Relaxed structures: Ga2S3

In Ga2S3, a fraction x of the S atoms was replaced by Se. Every composition used one cell of 10 atoms with 6 of these sites, and the atoms and the lattice relaxed.

Ga2S3 (Cm), relaxed in HSE06 (our DFT code):
{"group": "Cm", "cell": {"a": 16.273, "b": 3.687, "c": 9.041, "beta": 114.72}, "sites": [["Ga", "2a", 0.0004, 0, 0.0006], ["Ga", "2a", 0.0637, 0, 0.4232], ["Ga", "2a", 0.1411, 0.5, 0.8141], ["Ga", "2a", 0.2941, 0, 0.6836], ["S", "2a", 0.0324, 0.5, 0.5576], ["S", "2a", 0.0926, 0.5, 0.019], ["S", "2a", 0.2002, 0, 0.4254], ["S", "2a", 0.2362, 0, 0.8801], ["S", "2a", 0.3895, 0.5, 0.7356], ["S", "2a", 0.4444, 0.5, 0.1823]]}

Ga2S3 (Cm), relaxed in r2SCAN (our DFT code):
{"group": "Cm", "cell": {"a": 16.105, "b": 3.678, "c": 8.99, "beta": 114.69}, "sites": [["Ga", "2a", 0.0004, 0, 0.0012], ["Ga", "2a", 0.0623, 0, 0.4225], ["Ga", "2a", 0.1415, 0.5, 0.8155], ["Ga", "2a", 0.2947, 0, 0.6821], ["S", "2a", 0.0311, 0.5, 0.5583], ["S", "2a", 0.0943, 0.5, 0.0233], ["S", "2a", 0.1998, 0, 0.4231], ["S", "2a", 0.2378, 0, 0.8814], ["S", "2a", 0.391, 0.5, 0.7334], ["S", "2a", 0.4419, 0.5, 0.1809]]}

Ga2S3 (Cm), relaxed in r2SCAN+D4 (our DFT code):
{"group": "Cm", "cell": {"a": 15.787, "b": 3.666, "c": 8.908, "beta": 114.41}, "sites": [["Ga", "2a", 0.0606, 0, 0.4219], ["Ga", "2a", 0.142, 0.5, 0.8171], ["Ga", "2a", 0.2959, 0, 0.6788], ["Ga", "2a", 0.5, 0.5, 0.0034], ["S", "2a", 0.0294, 0.5, 0.5592], ["S", "2a", 0.0962, 0.5, 0.0291], ["S", "2a", 0.1998, 0, 0.4186], ["S", "2a", 0.2396, 0, 0.8817], ["S", "2a", 0.3938, 0.5, 0.7314], ["S", "2a", 0.4374, 0.5, 0.1807]]}

Ga2S3 (Cm), relaxed in LDA (CP2K):
{"group": "Cm", "cell": {"a": 15.609, "b": 3.616, "c": 8.78, "beta": 114.95}, "sites": [["Ga", "2a", 0.0011, 0, 0.0025], ["Ga", "2a", 0.0578, 0, 0.4212], ["Ga", "2a", 0.1434, 0.5, 0.8193], ["Ga", "2a", 0.296, 0, 0.6787], ["S", "2a", 0.0257, 0.5, 0.5598], ["S", "2a", 0.1007, 0.5, 0.0377], ["S", "2a", 0.1971, 0, 0.4145], ["S", "2a", 0.2439, 0, 0.8884], ["S", "2a", 0.3958, 0.5, 0.7251], ["S", "2a", 0.4333, 0.5, 0.1744]]}

Ga2SeS2 (Cm), relaxed in HSE06 (our DFT code):
{"group": "Cm", "cell": {"a": 16.7, "b": 3.74, "c": 9.012, "beta": 114.0}, "sites": [["Ga", "2a", 0.0647, 0, 0.4216], ["Ga", "2a", 0.1386, 0.5, 0.814], ["Ga", "2a", 0.2967, 0, 0.6864], ["Ga", "2a", 0.4967, 0.5, 0.9965], ["S", "2a", 0.0356, 0.5, 0.5573], ["S", "2a", 0.0846, 0.5, 0.0122], ["S", "2a", 0.3886, 0.5, 0.7353], ["S", "2a", 0.4463, 0.5, 0.186], ["Se", "2a", 0.203, 0, 0.4134], ["Se", "2a", 0.24, 0, 0.899]]}

Ga2SeS2 (Cm), relaxed in PBEsol (our DFT code):
{"group": "Cm", "cell": {"a": 16.341, "b": 3.703, "c": 8.873, "beta": 114.13}, "sites": [["Ga", "2a", 0.0614, 0, 0.4206], ["Ga", "2a", 0.14, 0.5, 0.817], ["Ga", "2a", 0.2977, 0, 0.6836], ["Ga", "2a", 0.4968, 0.5, 0.997], ["S", "2a", 0.0313, 0.5, 0.5587], ["S", "2a", 0.0894, 0.5, 0.0241], ["S", "2a", 0.3925, 0.5, 0.7275], ["S", "2a", 0.4395, 0.5, 0.1815], ["Se", "2a", 0.201, 0, 0.4066], ["Se", "2a", 0.2451, 0, 0.9051]]}

Ga2SeS2 (Cm), relaxed in r2SCAN (our DFT code):
{"group": "Cm", "cell": {"a": 16.521, "b": 3.732, "c": 8.95, "beta": 113.8}, "sites": [["Ga", "2a", 0.0636, 0, 0.421], ["Ga", "2a", 0.139, 0.5, 0.8155], ["Ga", "2a", 0.2974, 0, 0.6845], ["Ga", "2a", 0.4962, 0.5, 0.9967], ["S", "2a", 0.0345, 0.5, 0.5584], ["S", "2a", 0.0857, 0.5, 0.0164], ["S", "2a", 0.3903, 0.5, 0.7325], ["S", "2a", 0.4438, 0.5, 0.1856], ["Se", "2a", 0.2028, 0, 0.4109], ["Se", "2a", 0.2415, 0, 0.9002]]}

Ga2SeS2 (Cm), relaxed in r2SCAN+D4 (our DFT code):
{"group": "Cm", "cell": {"a": 16.197, "b": 3.72, "c": 8.843, "beta": 113.26}, "sites": [["Ga", "2a", 0.0624, 0, 0.4205], ["Ga", "2a", 0.1397, 0.5, 0.8174], ["Ga", "2a", 0.2986, 0, 0.6807], ["Ga", "2a", 0.495, 0.5, 0.9981], ["S", "2a", 0.0334, 0.5, 0.56], ["S", "2a", 0.0865, 0.5, 0.0219], ["S", "2a", 0.3929, 0.5, 0.7293], ["S", "2a", 0.4395, 0.5, 0.1868], ["Se", "2a", 0.2033, 0, 0.4058], ["Se", "2a", 0.2435, 0, 0.9013]]}

Ga2SeS2 (Cm), relaxed in LDA (CP2K):
{"group": "Cm", "cell": {"a": 16.0, "b": 3.672, "c": 8.733, "beta": 113.84}, "sites": [["Ga", "2a", 0.0593, 0, 0.4201], ["Ga", "2a", 0.1409, 0.5, 0.819], ["Ga", "2a", 0.2991, 0, 0.6814], ["Ga", "2a", 0.4964, 0.5, 0.9971], ["S", "2a", 0.0292, 0.5, 0.5602], ["S", "2a", 0.0911, 0.5, 0.0303], ["S", "2a", 0.3952, 0.5, 0.7233], ["S", "2a", 0.4353, 0.5, 0.1801], ["Se", "2a", 0.2007, 0, 0.4025], ["Se", "2a", 0.2477, 0, 0.9079]]}

Ga2Se2S (Cm), relaxed in HSE06 (our DFT code):
{"group": "Cm", "cell": {"a": 16.952, "b": 3.793, "c": 9.069, "beta": 112.81}, "sites": [["Ga", "2a", 0.0667, 0, 0.4285], ["Ga", "2a", 0.1399, 0.5, 0.8177], ["Ga", "2a", 0.2932, 0, 0.6814], ["Ga", "2a", 0.4977, 0.5, 0.995], ["S", "2a", 0.0407, 0.5, 0.5657], ["S", "2a", 0.0843, 0.5, 0.0124], ["Se", "2a", 0.2013, 0, 0.4133], ["Se", "2a", 0.2383, 0, 0.8957], ["Se", "2a", 0.3909, 0.5, 0.7209], ["Se", "2a", 0.4418, 0.5, 0.1911]]}

Ga2Se2S (Cm), relaxed in PBEsol (our DFT code):
{"group": "Cm", "cell": {"a": 16.61, "b": 3.755, "c": 8.905, "beta": 112.95}, "sites": [["Ga", "2a", 0.0636, 0, 0.4273], ["Ga", "2a", 0.1418, 0.5, 0.8219], ["Ga", "2a", 0.2941, 0, 0.6785], ["Ga", "2a", 0.4975, 0.5, 0.9947], ["S", "2a", 0.037, 0.5, 0.5676], ["S", "2a", 0.0886, 0.5, 0.0246], ["Se", "2a", 0.1992, 0, 0.4058], ["Se", "2a", 0.2436, 0, 0.9027], ["Se", "2a", 0.3942, 0.5, 0.7121], ["Se", "2a", 0.435, 0.5, 0.1864]]}

Ga2Se2S (Cm), relaxed in r2SCAN (our DFT code):
{"group": "Cm", "cell": {"a": 16.799, "b": 3.786, "c": 8.988, "beta": 112.58}, "sites": [["Ga", "2a", 0.0659, 0, 0.4277], ["Ga", "2a", 0.1407, 0.5, 0.82], ["Ga", "2a", 0.2937, 0, 0.6793], ["Ga", "2a", 0.4968, 0.5, 0.9947], ["S", "2a", 0.0403, 0.5, 0.5671], ["S", "2a", 0.0849, 0.5, 0.0167], ["Se", "2a", 0.201, 0, 0.41], ["Se", "2a", 0.2398, 0, 0.8976], ["Se", "2a", 0.392, 0.5, 0.7176], ["Se", "2a", 0.4395, 0.5, 0.1911]]}

Ga2Se2S (Cm), relaxed in r2SCAN+D4 (our DFT code):
{"group": "Cm", "cell": {"a": 16.512, "b": 3.774, "c": 8.843, "beta": 111.93}, "sites": [["Ga", "2a", 0.0653, 0, 0.4267], ["Ga", "2a", 0.1421, 0.5, 0.8233], ["Ga", "2a", 0.2945, 0, 0.675], ["Ga", "2a", 0.4948, 0.5, 0.9951], ["S", "2a", 0.0406, 0.5, 0.5692], ["S", "2a", 0.0847, 0.5, 0.0222], ["Se", "2a", 0.2016, 0, 0.4034], ["Se", "2a", 0.2421, 0, 0.9002], ["Se", "2a", 0.394, 0.5, 0.713], ["Se", "2a", 0.4352, 0.5, 0.1936]]}

Ga2Se2S (Cm), relaxed in LDA (CP2K):
{"group": "Cm", "cell": {"a": 16.336, "b": 3.727, "c": 8.736, "beta": 112.54}, "sites": [["Ga", "2a", 0.0625, 0, 0.4267], ["Ga", "2a", 0.1433, 0.5, 0.8253], ["Ga", "2a", 0.2949, 0, 0.6758], ["Ga", "2a", 0.4963, 0.5, 0.9935], ["S", "2a", 0.0366, 0.5, 0.5699], ["S", "2a", 0.0891, 0.5, 0.0304], ["Se", "2a", 0.1989, 0, 0.4005], ["Se", "2a", 0.2461, 0, 0.9066], ["Se", "2a", 0.3958, 0.5, 0.7066], ["Se", "2a", 0.4314, 0.5, 0.1865]]}

Ga4Se5S (Cm), relaxed in PBEsol (our DFT code):
{"group": "Cm", "cell": {"a": 16.603, "b": 3.791, "c": 9.154, "beta": 113.91}, "sites": [["Ga", "2a", 0.0012, 0, 0.9961], ["Ga", "2a", 0.0631, 0, 0.4221], ["Ga", "2a", 0.1415, 0.5, 0.8229], ["Ga", "2a", 0.2943, 0, 0.6838], ["S", "2a", 0.092, 0.5, 0.0248], ["Se", "2a", 0.0267, 0.5, 0.5611], ["Se", "2a", 0.2014, 0, 0.4132], ["Se", "2a", 0.2436, 0, 0.9004], ["Se", "2a", 0.3944, 0.5, 0.7194], ["Se", "2a", 0.4366, 0.5, 0.1779]]}

Ga4Se5S (Cm), relaxed in r2SCAN (our DFT code):
{"group": "Cm", "cell": {"a": 16.8, "b": 3.821, "c": 9.253, "beta": 113.59}, "sites": [["Ga", "2a", 0.0007, 0, 0.996], ["Ga", "2a", 0.0654, 0, 0.4227], ["Ga", "2a", 0.1402, 0.5, 0.8205], ["Ga", "2a", 0.2938, 0, 0.6848], ["S", "2a", 0.0884, 0.5, 0.0166], ["Se", "2a", 0.0299, 0.5, 0.5603], ["Se", "2a", 0.2032, 0, 0.4181], ["Se", "2a", 0.2397, 0, 0.895], ["Se", "2a", 0.3922, 0.5, 0.7253], ["Se", "2a", 0.4414, 0.5, 0.1823]]}

Ga4Se5S (Cm), relaxed in r2SCAN+D4 (our DFT code):
{"group": "Cm", "cell": {"a": 16.527, "b": 3.808, "c": 9.134, "beta": 113.21}, "sites": [["Ga", "2a", 0.0646, 0, 0.4216], ["Ga", "2a", 0.1412, 0.5, 0.8232], ["Ga", "2a", 0.2944, 0, 0.6814], ["Ga", "2a", 0.4994, 0.5, 0.9971], ["S", "2a", 0.0891, 0.5, 0.0221], ["Se", "2a", 0.0295, 0.5, 0.5618], ["Se", "2a", 0.2036, 0, 0.4124], ["Se", "2a", 0.2417, 0, 0.897], ["Se", "2a", 0.394, 0.5, 0.722], ["Se", "2a", 0.4372, 0.5, 0.1831]]}

Ga4Se5S (Cm), relaxed in LDA (CP2K):
{"group": "Cm", "cell": {"a": 16.368, "b": 3.764, "c": 9.01, "beta": 113.82}, "sites": [["Ga", "2a", 0.0008, 0, 0.9954], ["Ga", "2a", 0.0618, 0, 0.4212], ["Ga", "2a", 0.1429, 0.5, 0.8262], ["Ga", "2a", 0.2947, 0, 0.682], ["S", "2a", 0.0932, 0.5, 0.0303], ["Se", "2a", 0.026, 0.5, 0.5625], ["Se", "2a", 0.2007, 0, 0.4087], ["Se", "2a", 0.2461, 0, 0.9042], ["Se", "2a", 0.3954, 0.5, 0.715], ["Se", "2a", 0.4332, 0.5, 0.1761]]}

Ga2Se3 (Cm), relaxed in HSE06 (our DFT code):
{"group": "Cm", "cell": {"a": 17.058, "b": 3.866, "c": 9.448, "beta": 114.72}, "sites": [["Ga", "2a", 0.0642, 0, 0.4224], ["Ga", "2a", 0.1407, 0.5, 0.814], ["Ga", "2a", 0.2934, 0, 0.6855], ["Ga", "2a", 0.4994, 0.5, 0.998], ["Se", "2a", 0.0295, 0.5, 0.556], ["Se", "2a", 0.0957, 0.5, 0.0269], ["Se", "2a", 0.2011, 0, 0.4216], ["Se", "2a", 0.2391, 0, 0.8879], ["Se", "2a", 0.3906, 0.5, 0.7287], ["Se", "2a", 0.4413, 0.5, 0.1806]]}

Ga2Se3 (Cm), relaxed in PBEsol (our DFT code):
{"group": "Cm", "cell": {"a": 16.689, "b": 3.829, "c": 9.29, "beta": 114.94}, "sites": [["Ga", "2a", 0.0605, 0, 0.4209], ["Ga", "2a", 0.1424, 0.5, 0.8178], ["Ga", "2a", 0.2945, 0, 0.6829], ["Ga", "2a", 0.4999, 0.5, 0.9987], ["Se", "2a", 0.0252, 0.5, 0.5572], ["Se", "2a", 0.1008, 0.5, 0.0394], ["Se", "2a", 0.1989, 0, 0.4142], ["Se", "2a", 0.2443, 0, 0.8944], ["Se", "2a", 0.3943, 0.5, 0.7212], ["Se", "2a", 0.4341, 0.5, 0.1749]]}

Ga2Se3 (Cm), relaxed in r2SCAN (our DFT code):
{"group": "Cm", "cell": {"a": 16.904, "b": 3.859, "c": 9.401, "beta": 114.66}, "sites": [["Ga", "2a", 0.0631, 0, 0.4217], ["Ga", "2a", 0.141, 0.5, 0.8151], ["Ga", "2a", 0.2939, 0, 0.6843], ["Ga", "2a", 0.4993, 0.5, 0.9985], ["Se", "2a", 0.0285, 0.5, 0.5565], ["Se", "2a", 0.0969, 0.5, 0.0304], ["Se", "2a", 0.2008, 0, 0.4197], ["Se", "2a", 0.2402, 0, 0.8888], ["Se", "2a", 0.3919, 0.5, 0.7271], ["Se", "2a", 0.4392, 0.5, 0.1797]]}

Ga2Se3 (Cm), relaxed in r2SCAN+D4 (our DFT code):
{"group": "Cm", "cell": {"a": 16.578, "b": 3.846, "c": 9.311, "beta": 114.32}, "sites": [["Ga", "2a", 0.0618, 0, 0.4208], ["Ga", "2a", 0.1413, 0.5, 0.8165], ["Ga", "2a", 0.295, 0, 0.6813], ["Ga", "2a", 0.4986, 0.5, 0.0004], ["Se", "2a", 0.0271, 0.5, 0.5571], ["Se", "2a", 0.0983, 0.5, 0.0357], ["Se", "2a", 0.2014, 0, 0.4153], ["Se", "2a", 0.2419, 0, 0.8895], ["Se", "2a", 0.3945, 0.5, 0.7252], ["Se", "2a", 0.4349, 0.5, 0.1799]]}

Ga2Se3 (Cm), relaxed in LDA (CP2K):
{"group": "Cm", "cell": {"a": 16.424, "b": 3.804, "c": 9.179, "beta": 114.9}, "sites": [["Ga", "2a", 0.0588, 0, 0.4203], ["Ga", "2a", 0.1432, 0.5, 0.8198], ["Ga", "2a", 0.2953, 0, 0.6816], ["Ga", "2a", 0.4998, 0.5, 0.9986], ["Se", "2a", 0.0237, 0.5, 0.558], ["Se", "2a", 0.1025, 0.5, 0.0444], ["Se", "2a", 0.1983, 0, 0.4112], ["Se", "2a", 0.2464, 0, 0.8968], ["Se", "2a", 0.3959, 0.5, 0.7182], ["Se", "2a", 0.4308, 0.5, 0.1728]]}
